Relaxed structures: BaSnO3

In BaSnO3, one Ba atom in 7 was replaced by Ti, Ta or W. All runs used one cell of 35 atoms, in which the atoms and the lattice relaxed.

BaSnO3 (Pm-3m), relaxed in vdW-DF3-opt2 (Quantum ESPRESSO):
{"group": "Pm-3m", "cell": {"a": 4.153}, "sites": [["Ba", "1a", 0, 0, 0], ["O", "3c", 0, 0.5, 0.5], ["Sn", "1b", 0.5, 0.5, 0.5]]}

Ti substituting for Ba in BaSnO3 (Pm-3m), 1 in 7, spin-polarized, relaxed in r2SCAN (our DFT code) (doubtful: the result may have an error that comes from the set-up or the analysis):
35
Lattice="4.1515 -4.1463 -4.1508 -4.1444 0.0088 -8.3028 8.2954 4.1467 -0.0078" pbc="T T T"
O 4.114 -2.107 -10.433
Sn 2.052 -2.027 -10.367
O -0.037 -1.967 -10.284
O 6.155 -0.01 -10.241
O 2.075 -2.111 -8.324
Ti -3.048 -0.028 -8.344
Ba 0.153 0.011 -8.295
Ba 4.116 0.036 -8.316
Ba 8.303 -0.008 -8.323
O 2.023 2.024 -8.314
O 6.055 2.268 -8.309
O -2.282 0.014 -6.459
O -0.035 -2.008 -6.268
O 4.146 -2.014 -6.291
Sn 6.208 -2.049 -6.279
O 2.063 -0.005 -6.265
O 10.246 0.023 -6.276
Sn 2.09 2.082 -6.257
Sn 2.091 -2.085 -6.21
O 6.262 0 -6.218
O 4.146 2.003 -6.177
Sn 6.206 2.054 -6.193
O 6.022 -2.291 -4.167
O 2.008 -1.953 -4.153
Ba 4.126 -0.01 -4.172
Ba 8.359 0.013 -4.16
O 2.068 1.988 -4.165
O 6.208 2.17 -4.157
Ba -0.002 0.016 -4.126
O 6.235 0.01 -2.174
O 4.116 2.02 -2.053
Sn 10.375 2 -2.145
Sn 6.245 2.122 -2.063
O 8.297 2.054 -2.123
O 1.909 -0.01 -1.882

Ti substituting for Ba in BaSnO3 (Pm-3m), 1 in 7, spin-polarized, relaxed in PBEsol (our DFT code) (doubtful: the result may have an error that comes from the set-up or the analysis):
35
Lattice="4.1527 -4.1373 -4.1799 -4.1085 -0.0357 -8.2796 8.3102 4.1709 -0.0287" pbc="T T T"
O 4.174 -2.185 -10.467
Sn 2.12 -2.056 -10.353
Sn 6.298 1.986 -10.446
O 0.025 -1.986 -10.234
O 6.16 -0.026 -10.225
Ti -3.018 0.105 -8.485
Ba 8.352 -0.007 -8.366
Ba 4.141 0.091 -8.362
O 5.982 2.36 -8.355
O 2.222 -2.143 -8.3
Ba 0.203 -0.019 -8.288
O 2.055 1.985 -8.312
O -2.358 0.027 -6.551
O -0.038 -1.975 -6.328
Sn 6.243 -2.016 -6.333
O 2.215 -0.066 -6.274
O 6.219 0.025 -6.317
O 10.133 0.028 -6.311
Sn 6.208 2.105 -6.255
Sn 2.131 -2.134 -6.189
Sn 2.12 2.052 -6.249
O 4.157 1.979 -6.078
O 4.207 -2.415 -5.941
O 6.157 -2.221 -4.2
Ba 4.148 -0.004 -4.164
Ba 8.355 0.043 -4.19
O 1.974 1.954 -4.16
O 6.263 2.209 -4.206
O 1.953 -1.957 -4.145
Ba 0.037 -0.034 -4.115
O 6.275 0.031 -2.197
O 8.304 2.113 -2.164
O 4.134 2.014 -2.134
Sn 6.253 2.143 -2.095
O 2.039 -0.012 -1.915

Ta substituting for Ba in BaSnO3 (Pm-3m), 1 in 7, relaxed in r2SCAN (our DFT code) (doubtful: the result may have an error that comes from the set-up or the analysis):
35
Lattice="4.1146 -4.1416 -4.2768 -4.2991 -0.07 -8.665 8.3733 4.1386 0.1462" pbc="T T T"
O 4.016 -2.188 -11.06
Sn 1.858 -2.274 -10.729
Sn -2.121 -2.111 -10.684
O -0.146 -2.416 -10.404
O 5.576 0.13 -10.424
O 2.056 -1.948 -8.681
Ba -0.318 -0.166 -8.557
O 6 -2.03 -8.497
Ba 8.235 -0.123 -8.34
Ba 4.096 0.192 -8.335
O 6.215 1.96 -8.342
O 2.802 3.042 -8.128
Sn 1.915 -1.976 -6.629
O 4.012 -2.281 -6.497
O 1.981 0.062 -6.476
Sn 6.146 -2.238 -6.432
O -1.99 -0.105 -6.275
Sn 6.136 2.005 -6.256
O 8.273 1.97 -6.279
Sn 1.992 2.248 -6.3
O 6.105 -0.133 -6.245
O 10.492 0.124 -6.213
O 4.088 1.996 -6.006
Ta 3.658 -3.925 -5.011
O 5.345 -3 -4.469
Ba 4.047 -0.176 -4.44
Ba -0.088 -0.001 -4.395
Ba 8.394 -0.021 -4.25
O 2.342 -2.375 -4.247
O 6.316 2.084 -4.113
O 6.057 -0.39 -2.834
O 2.593 -0.07 -2.344
Sn 6.129 1.655 -2.104
O 4.064 2.15 -1.868
O 8.643 2.973 -1.738

Ta substituting for Ba in BaSnO3 (Pm-3m), 1 in 7, relaxed in PBEsol (our DFT code) (doubtful: the result may have an error that comes from the set-up or the analysis):
35
Lattice="4.1208 -4.1348 -4.2413 -4.2677 -0.0403 -8.5853 8.3413 4.1168 0.1164" pbc="T T T"
O 4.028 -2.189 -11.042
Sn 1.861 -2.262 -10.701
Sn -2.105 -2.087 -10.585
O 5.498 0.145 -10.39
O -0.13 -2.433 -10.29
O 2.104 -1.929 -8.631
Ba -0.268 -0.172 -8.489
O 5.992 -2.005 -8.434
Ba 8.242 -0.13 -8.274
O 6.199 1.936 -8.303
Ba 4.121 0.149 -8.247
O 2.807 3.059 -8.082
Sn 1.923 -1.966 -6.572
O 4.03 -2.271 -6.43
Sn 6.168 -2.233 -6.363
O 1.983 0.077 -6.433
O 8.254 1.949 -6.261
Sn 1.974 2.256 -6.28
O -1.944 -0.091 -6.228
O 6.094 -0.126 -6.197
O 10.473 0.104 -6.201
Sn 6.121 2.006 -6.222
O 4.072 1.991 -5.955
Ta 3.67 -3.897 -4.963
O 5.358 -2.982 -4.383
Ba 4.042 -0.158 -4.411
Ba -0.097 0.038 -4.368
O 2.355 -2.361 -4.232
Ba 8.363 -0.008 -4.232
O 6.322 2.105 -4.093
O 6.046 -0.378 -2.83
O 2.639 -0.074 -2.296
Sn 6.152 1.681 -2.07
O 4.072 2.174 -1.828
O 8.608 2.988 -1.785

Ta substituting for Ba in BaSnO3 (Pm-3m), 1 in 7, relaxed in vdW-DF3-opt2 (Quantum ESPRESSO) (doubtful: the result may have an error that comes from the set-up or the analysis):
35
Lattice="4.1499 -4.1622 -4.2861 -4.2899 -0.0429 -8.6662 8.3996 4.1503 0.1113" pbc="T T T"
O 4.073 -2.202 -11.139
Sn 1.881 -2.276 -10.793
Sn -2.115 -2.103 -10.689
O 5.544 0.153 -10.504
O -0.126 -2.44 -10.389
O 2.128 -1.932 -8.714
Ba -0.266 -0.162 -8.579
O 6.042 -2.012 -8.523
Ba 8.306 -0.126 -8.356
O 6.248 1.958 -8.39
Ba 4.143 0.158 -8.34
O 2.828 3.069 -8.174
Sn 1.942 -1.981 -6.644
O 4.062 -2.293 -6.492
O 2.011 0.074 -6.491
Sn 6.211 -2.243 -6.437
O -1.956 -0.087 -6.275
O 6.142 -0.121 -6.266
O 10.544 0.111 -6.273
Sn 6.166 2.031 -6.295
O 8.317 1.975 -6.329
Sn 1.996 2.279 -6.341
O 4.105 2.019 -6.02
Ta 3.695 -3.925 -5.011
Ba 4.077 -0.154 -4.458
O 5.388 -3.023 -4.429
Ba -0.072 0.029 -4.408
O 2.375 -2.385 -4.276
Ba 8.421 -0.001 -4.285
O 6.365 2.114 -4.141
O 6.099 -0.383 -2.848
O 2.634 -0.074 -2.338
Sn 6.207 1.701 -2.099
O 4.099 2.174 -1.841
O 8.658 3.003 -1.802

Ta substituting for Ba in BaSnO3 (Pm-3m), 1 in 7, relaxed in HSE06 (our DFT code) (doubtful: the result may have an error that comes from the set-up or the analysis):
35
Lattice="4.0863 -4.1337 -4.2966 -4.3237 -0.0999 -8.7281 8.3629 4.1324 0.1905" pbc="T T T"
O 3.976 -2.191 -11.091
Sn -2.138 -2.134 -10.76
Sn 1.835 -2.263 -10.727
O -0.167 -2.418 -10.429
O 5.567 0.107 -10.427
O 2.031 -1.925 -8.712
Ba -0.396 -0.176 -8.592
O 5.952 -2.043 -8.522
Ba 4.065 0.228 -8.361
Ba 8.157 -0.14 -8.35
O 6.18 1.948 -8.342
O 2.755 2.976 -8.165
Sn 1.885 -1.979 -6.675
O 3.964 -2.296 -6.539
Sn 6.096 -2.254 -6.467
O 1.964 0.047 -6.479
O -2.001 -0.104 -6.322
O 6.059 -0.149 -6.268
Sn 6.102 1.993 -6.253
O 8.24 1.956 -6.269
Sn 1.972 2.23 -6.307
O 10.444 0.124 -6.2
O 4.062 1.991 -6.01
Ta 3.614 -3.938 -5.052
O 5.297 -3.033 -4.55
Ba 4.022 -0.212 -4.476
Ba -0.107 -0.023 -4.414
Ba 8.373 -0.037 -4.25
O 2.339 -2.401 -4.244
O 6.283 2.083 -4.108
O 6.034 -0.412 -2.88
O 2.592 -0.079 -2.375
Sn 6.088 1.62 -2.114
O 4.034 2.136 -1.846
O 8.633 2.946 -1.709

W substituting for Ba in BaSnO3 (Pm-3m), 1 in 7, spin-polarized, relaxed in r2SCAN (our DFT code) (doubtful: the result may have an error that comes from the set-up or the analysis):
35
Lattice="4.1437 -4.1318 -4.1532 -4.2004 0.0003 -8.3631 8.3331 4.1437 0.0337" pbc="T T T"
O 4.151 -2.113 -10.533
Sn -2.078 -2.053 -10.402
Sn 2.037 -2.117 -10.442
O -0.004 -2.061 -10.313
O 2.127 -0.007 -10.337
O 6 0.074 -10.237
O 2.279 2.437 -8.356
O 2.167 -2.053 -8.334
O 6.086 -2.033 -8.288
Ba -0.136 -0.027 -8.349
Ba 8.251 0.014 -8.344
Ba 4.148 0.1 -8.311
O 6.275 2.099 -8.287
Sn 1.996 -1.983 -6.315
Sn 6.207 -2.121 -6.217
O 2.126 0.038 -6.241
O 6.13 -0.026 -6.239
O 10.38 0.009 -6.221
Sn 6.174 2.09 -6.242
O 8.302 2.053 -6.209
Sn 2.069 2.164 -6.225
O -2.019 -0.02 -6.138
O 4.12 2.074 -6.082
O 4.1 -2.428 -6.026
W 11.797 0.02 -4.807
O 2.229 -2.413 -4.183
Ba 4.175 -0.057 -4.169
Ba -0.016 0.046 -4.238
Ba 8.256 -0.039 -4.162
O 6.277 -2.04 -4.145
O 6.293 2.007 -4.14
O 2.267 -0.03 -2.261
Sn 6.201 1.997 -2.116
O 4.169 2.095 -2.039
O 8.317 2.46 -1.887

W substituting for Ba in BaSnO3 (Pm-3m), 1 in 7, spin-polarized, relaxed in HSE06 (our DFT code) (doubtful: the result may have an error that comes from the set-up or the analysis):
35
Lattice="4.1361 -4.1262 -4.1451 -4.1978 -0.0002 -8.3514 8.3208 4.1374 0.0374" pbc="T T T"
O 4.142 -2.113 -10.518
Sn -2.078 -2.052 -10.384
Sn 2.031 -2.112 -10.423
O -0.007 -2.058 -10.294
O 2.126 -0.004 -10.318
O 5.99 0.072 -10.215
O 2.165 -2.05 -8.319
O 6.071 -2.035 -8.272
Ba -0.145 -0.029 -8.335
Ba 8.232 0.014 -8.33
Ba 4.141 0.103 -8.297
O 6.265 2.093 -8.266
O 2.272 2.44 -8.339
Sn 1.991 -1.979 -6.304
Sn 6.198 -2.119 -6.204
O 2.123 0.038 -6.229
O 6.111 -0.028 -6.228
O 10.357 0.007 -6.216
Sn 6.162 2.086 -6.226
O 8.287 2.051 -6.194
Sn 2.063 2.16 -6.213
O -2.017 -0.019 -6.127
O 4.111 2.074 -6.071
O 4.097 -2.429 -6.016
W 11.766 0.021 -4.805
O 2.223 -2.415 -4.172
Ba 4.166 -0.059 -4.161
Ba 8.241 -0.044 -4.155
Ba -0.021 0.05 -4.233
O 6.266 -2.034 -4.135
O 6.282 1.996 -4.13
O 2.266 -0.032 -2.251
Sn 6.192 1.992 -2.111
O 4.165 2.092 -2.033
O 8.305 2.461 -1.881
